Relaxed structures: NbW3CN3

In NbW3CN3, every Nb atom was replaced by Ti, V or Ru. Each began in the structure of NbW3CN3, and the atoms and the lattice relaxed within its symmetry.

NbW3CN3 (Amm2), relaxed in PBEsol (our DFT code):
{"group": "Amm2", "cell": {"a": 2.835, "b": 5.776, "c": 10.016}, "sites": [["C", "2a", 0, 0, 0.1698], ["N", "2a", 0, 0, 0.6661], ["N", "4d", 0, 0.2438, 0.4159], ["Nb", "2b", 0.5, 0, 0.9995], ["W", "2b", 0.5, 0, 0.5004], ["W", "4e", 0.5, 0.248, 0.2496]]}

NbW3CN3 (Amm2), relaxed in optPBE-vdW (VASP):
{"group": "Amm2", "cell": {"a": 2.874, "b": 5.847, "c": 10.142}, "sites": [["C", "2a", 0, 0, 0.1695], ["N", "2a", 0, 0, 0.6661], ["N", "4d", 0, 0.2444, 0.416], ["Nb", "2b", 0.5, 0, 0.9998], ["W", "2b", 0.5, 0, 0.5006], ["W", "4e", 0.5, 0.2472, 0.2493]]}

NbW3CN3 (Amm2), relaxed in r2SCAN+SOC (our DFT code):
{"group": "Amm2", "cell": {"a": 2.846, "b": 5.805, "c": 10.069}, "sites": [["C", "2a", 0, 0, 0.1699], ["N", "2a", 0, 0, 0.6662], ["N", "4d", 0, 0.2436, 0.4157], ["Nb", "2b", 0.5, 0, 0.9999], ["W", "2b", 0.5, 0, 0.5005], ["W", "4e", 0.5, 0.2473, 0.2493]]}

NbW3CN3 (Amm2), relaxed in HSE06 (our DFT code):
{"group": "Amm2", "cell": {"a": 2.829, "b": 5.779, "c": 10.025}, "sites": [["C", "2a", 0, 0, 0.1695], ["N", "2a", 0, 0, 0.6666], ["N", "4d", 0, 0.2439, 0.4157], ["Nb", "2b", 0.5, 0, 0], ["W", "2b", 0.5, 0, 0.5008], ["W", "4e", 0.5, 0.2476, 0.2491]]}

TiW3CN3 (Amm2), relaxed in PBEsol (our DFT code):
{"group": "Amm2", "cell": {"a": 2.794, "b": 5.729, "c": 9.936}, "sites": [["C", "2a", 0, 0, 0.1673], ["N", "2a", 0, 0, 0.666], ["N", "4d", 0, 0.2489, 0.4173], ["Ti", "2b", 0.5, 0, 0.9996], ["W", "2b", 0.5, 0, 0.4987], ["W", "4e", 0.5, 0.2474, 0.2502]]}

TiW3CN3 (Amm2), relaxed in HSE06 (our DFT code):
{"group": "Amm2", "cell": {"a": 2.789, "b": 5.73, "c": 9.946}, "sites": [["C", "2a", 0, 0, 0.1672], ["N", "2a", 0, 0, 0.666], ["N", "4d", 0, 0.2483, 0.417], ["Ti", "2b", 0.5, 0, 0.0001], ["W", "2b", 0.5, 0, 0.4988], ["W", "4e", 0.5, 0.2475, 0.2503]]}

VW3CN3 (Amm2), relaxed in PBEsol (our DFT code):
{"group": "Amm2", "cell": {"a": 2.788, "b": 5.673, "c": 9.833}, "sites": [["C", "2a", 0, 0, 0.1636], ["N", "2a", 0, 0, 0.6658], ["N", "4d", 0, 0.2464, 0.9187], ["V", "2b", 0.5, 0, 0.0007], ["W", "2b", 0.5, 0, 0.4982], ["W", "4e", 0.5, 0.2469, 0.2505]]}

VW3CN3 (Amm2), relaxed in optPBE-vdW (VASP):
{"group": "Amm2", "cell": {"a": 2.826, "b": 5.748, "c": 9.963}, "sites": [["C", "2a", 0, 0, 0.1639], ["N", "2a", 0, 0, 0.6658], ["N", "4d", 0, 0.2467, 0.9186], ["V", "2b", 0.5, 0, 0.0012], ["W", "2b", 0.5, 0, 0.498], ["W", "4e", 0.5, 0.246, 0.2503]]}

VW3CN3 (Amm2), relaxed in r2SCAN+SOC (our DFT code):
{"group": "Amm2", "cell": {"a": 2.797, "b": 5.702, "c": 9.883}, "sites": [["C", "2a", 0, 0, 0.1639], ["N", "2a", 0, 0, 0.6658], ["N", "4d", 0, 0.2471, 0.9184], ["V", "2b", 0.5, 0, 0.0012], ["W", "2b", 0.5, 0, 0.4982], ["W", "4e", 0.5, 0.2463, 0.2503]]}

VW3CN3 (Amm2), relaxed in HSE06 (our DFT code):
{"group": "Amm2", "cell": {"a": 2.779, "b": 5.675, "c": 9.837}, "sites": [["C", "2a", 0, 0, 0.163], ["N", "2a", 0, 0, 0.6659], ["N", "4d", 0, 0.246, 0.9186], ["V", "2b", 0.5, 0, 0.0016], ["W", "2b", 0.5, 0, 0.498], ["W", "4e", 0.5, 0.2459, 0.2505]]}

RuW3CN3 (Amm2), unstable to distortion according to a learned potential, relaxed in PBEsol (our DFT code):
{"group": "Amm2", "cell": {"a": 2.828, "b": 5.718, "c": 9.998}, "sites": [["C", "2a", 0, 0, 0.1705], ["N", "2a", 0, 0, 0.6627], ["N", "4d", 0, 0.2361, 0.4094], ["Ru", "2b", 0.5, 0, 0.0193], ["W", "2b", 0.5, 0, 0.4945], ["W", "4e", 0.5, 0.2449, 0.2504]]}

RuW3CN3 (Amm2), unstable to distortion according to a learned potential, relaxed in HSE06 (our DFT code):
{"group": "Amm2", "cell": {"a": 2.81, "b": 5.694, "c": 10.146}, "sites": [["C", "2a", 0, 0, 0.173], ["N", "2a", 0, 0, 0.6605], ["N", "4d", 0, 0.2369, 0.4062], ["Ru", "2b", 0.5, 0, 0.0271], ["W", "2b", 0.5, 0, 0.4923], ["W", "4e", 0.5, 0.2456, 0.2507]]}

VW3CN3 (Amm2), held on the lattice of NbW3CN3, relaxed in r2SCAN (our DFT code):
{"group": "Amm2", "cell": {"a": 2.848, "b": 5.805, "c": 10.065}, "sites": [["C", "2a", 0, 0, 0.165], ["N", "2a", 0, 0, 0.6657], ["N", "4d", 0, 0.2491, 0.9179], ["V", "2b", 0.5, 0, 0.002], ["W", "2b", 0.5, 0, 0.4977], ["W", "4e", 0.5, 0.2451, 0.2503]]}

VW3CN3 (Amm2), held on the lattice of NbW3CN3, relaxed in PBEsol (our DFT code):
{"group": "Amm2", "cell": {"a": 2.835, "b": 5.776, "c": 10.016}, "sites": [["C", "2a", 0, 0, 0.1647], ["N", "2a", 0, 0, 0.6657], ["N", "4d", 0, 0.2484, 0.9181], ["V", "2b", 0.5, 0, 0.0013], ["W", "2b", 0.5, 0, 0.4979], ["W", "4e", 0.5, 0.246, 0.2504]]}

VW3CN3 (Amm2), held on the lattice of NbW3CN3, relaxed in HSE06 (our DFT code):
{"group": "Amm2", "cell": {"a": 2.829, "b": 5.78, "c": 10.024}, "sites": [["C", "2a", 0, 0, 0.164], ["N", "2a", 0, 0, 0.6659], ["N", "4d", 0, 0.2482, 0.918], ["V", "2b", 0.5, 0, 0.0025], ["W", "2b", 0.5, 0, 0.4977], ["W", "4e", 0.5, 0.2449, 0.2503]]}
